Relaxed structures: InYAl2N4

Biaxial strain was applied to InYAl2N4 in the (0001) plane. Positive strain is tensile. Indices refer to the conventional cell of the ordered crystal (P3m1). The atoms and the rest of the lattice relaxed, so that the only stress is the imposed one.

InYAl2N4 (P3m1), -3% biaxial strain in the (0001) plane, relaxed in PBEsol (VASP):
{"group": "P3m1", "cell": {"a": 3.269, "c": 11.174}, "sites": [["Al", "1b", "1/3", "2/3", 0.0169], ["Al", "1c", "2/3", "1/3", 0.2348], ["In", "1c", "2/3", "1/3", 0.7727], ["N", "1b", "1/3", "2/3", 0.1859], ["N", "1b", "1/3", "2/3", 0.6909], ["N", "1c", "2/3", "1/3", 0.4016], ["N", "1c", "2/3", "1/3", 0.9686], ["Y", "1b", "1/3", "2/3", 0.4885]]}

InYAl2N4 (P3m1), -1.5% biaxial strain in the (0001) plane, relaxed in PBEsol (VASP):
{"group": "P3m1", "cell": {"a": 3.32, "c": 11.056}, "sites": [["Al", "1b", "1/3", "2/3", 0.0165], ["Al", "1c", "2/3", "1/3", 0.2343], ["In", "1c", "2/3", "1/3", 0.771], ["N", "1b", "1/3", "2/3", 0.1871], ["N", "1b", "1/3", "2/3", 0.692], ["N", "1c", "2/3", "1/3", 0.4028], ["N", "1c", "2/3", "1/3", 0.9695], ["Y", "1b", "1/3", "2/3", 0.4867]]}

InYAl2N4 (P3m1), +1.5% biaxial strain in the (0001) plane, relaxed in PBEsol (VASP):
{"group": "P3m1", "cell": {"a": 3.421, "c": 10.781}, "sites": [["Al", "1b", "1/3", "2/3", 0.0158], ["Al", "1c", "2/3", "1/3", 0.2327], ["In", "1c", "2/3", "1/3", 0.7674], ["N", "1b", "1/3", "2/3", 0.1903], ["N", "1b", "1/3", "2/3", 0.6943], ["N", "1c", "2/3", "1/3", 0.4055], ["N", "1c", "2/3", "1/3", 0.972], ["Y", "1b", "1/3", "2/3", 0.482]]}

InYAl2N4 (P3m1), +3% biaxial strain in the (0001) plane, relaxed in PBEsol (VASP):
{"group": "P3m1", "cell": {"a": 3.472, "c": 10.612}, "sites": [["Al", "1b", "1/3", "2/3", 0.0155], ["Al", "1c", "2/3", "1/3", 0.2314], ["In", "1c", "2/3", "1/3", 0.7655], ["N", "1b", "1/3", "2/3", 0.1922], ["N", "1b", "1/3", "2/3", 0.6958], ["N", "1c", "2/3", "1/3", 0.4069], ["N", "1c", "2/3", "1/3", 0.9739], ["Y", "1b", "1/3", "2/3", 0.4789]]}

InYAl2N4 (P3m1), +3% biaxial strain in the (0001) plane, other dimensions held, relaxed in PBEsol (VASP):
{"group": "P3m1", "cell": {"a": 3.472, "c": 10.926}, "sites": [["Al", "1b", "1/3", "2/3", 0.0164], ["Al", "1c", "2/3", "1/3", 0.2339], ["In", "1c", "2/3", "1/3", 0.7668], ["N", "1b", "1/3", "2/3", 0.1903], ["N", "1b", "1/3", "2/3", 0.6938], ["N", "1c", "2/3", "1/3", 0.4061], ["N", "1c", "2/3", "1/3", 0.9716], ["Y", "1b", "1/3", "2/3", 0.4811]]}
